Crystal record: Fe3CuPtNi7 (Pmmm)

Fe3CuPtNi7 was built from Fe3CoPtNi7 (Pmmm; itself made from Ni3Fe by substitution) by replacing Co by Cu.

How was it computed?
Structure relaxed by r2SCAN in a DFT program. Relaxed separately: the hybrid HSE06 and PBEsol.

Computing times, on virtual CPUs of a shared AMD EPYC server
Method | k-points | One run
r2SCAN | 10×10×3 | 2.1 min on 2 CPUs
PBEsol | 10×10×3 | 2.6 min on 1 CPU
r2SCAN+rVV10 | 10×10×3 | 62 s on 2 CPUs
HSE06 | 10×10×3 | 90 s on 16 CPUs
PBEsol+DMFT (w2dynamics) | 10×10×4 | not given
One run is the wall time to compute the 12-atom cell from scratch, at fixed geometry with those k-points, plus any analysis of its bands, orbitals and charges, which differs between methods. DMFT's k-points and times are for primitive cells, which can have fewer atoms, and one run covers its bands and all the iterations of its loop.

r2SCAN tends to overstate a metal's moments. HSE06 tends to make a metal's bands too wide and its moments too large, so a GGA is often nearer to measurement. Bulk Fe3CuPtNi7 was computed with parallel spins. At its relaxed geometry under PBEsol, the lower of two antiparallel starts ends within 15 meV per magnetic atom, so the true order is left open.

Where are the atoms?
The crystal is orthorhombic (Pmmm). Its primitive cell in extended XYZ format, in Å:
12
Lattice="-3.5883 0 0 0 -3.5332 0 0 0 10.8071" pbc="T T T"
Fe 0 0 0
Fe 0 0 7.354
Fe 0 0 3.453
Cu -1.794 0 5.404
Ni 0 -1.767 9.071
Ni -1.794 0 9.074
Ni -1.794 -1.767 0
Ni -1.794 -1.767 7.33
Ni 0 -1.767 1.736
Ni -1.794 0 1.733
Ni -1.794 -1.767 3.477
Pt 0 -1.767 5.404

What does the calculation predict?
Formation energy (eV/atom): r2SCAN gives −0.131, HSE06 gives −0.246, PBEsol gives −0.075
Spin moment per atom (μB): r2SCAN gives 1.25, HSE06 gives 1.37, PBEsol gives 1.12
Volume per atom (Å³): r2SCAN gives 11.42, HSE06 gives 11.81, PBEsol gives 11.16
Bulk modulus (GPa): r2SCAN gives 208, PBEsol gives 222

It has no band gap in r2SCAN. It has none in HSE06 either. The hybrid HSE12s in a DFT program has no result, as it relaxes the crystal to another structure. Dynamical mean-field theory (PBEsol+DMFT in w2dynamics; U = 6.6 eV and J = 0.82 eV on Fe d; U = 8.5 eV and J = 0.93 eV on Ni d) describes the paramagnet at 600 K. Such results depend on U and J. The paramagnet is a bad metal, in which d electrons of Fe scatter too strongly to form quasiparticles, so it has no mass enhancement. It has unscreened d moments of up to 2.6 μB.

What is known of its stability?
At 0 K, PBEsol finds no imaginary vibration at the zone centre.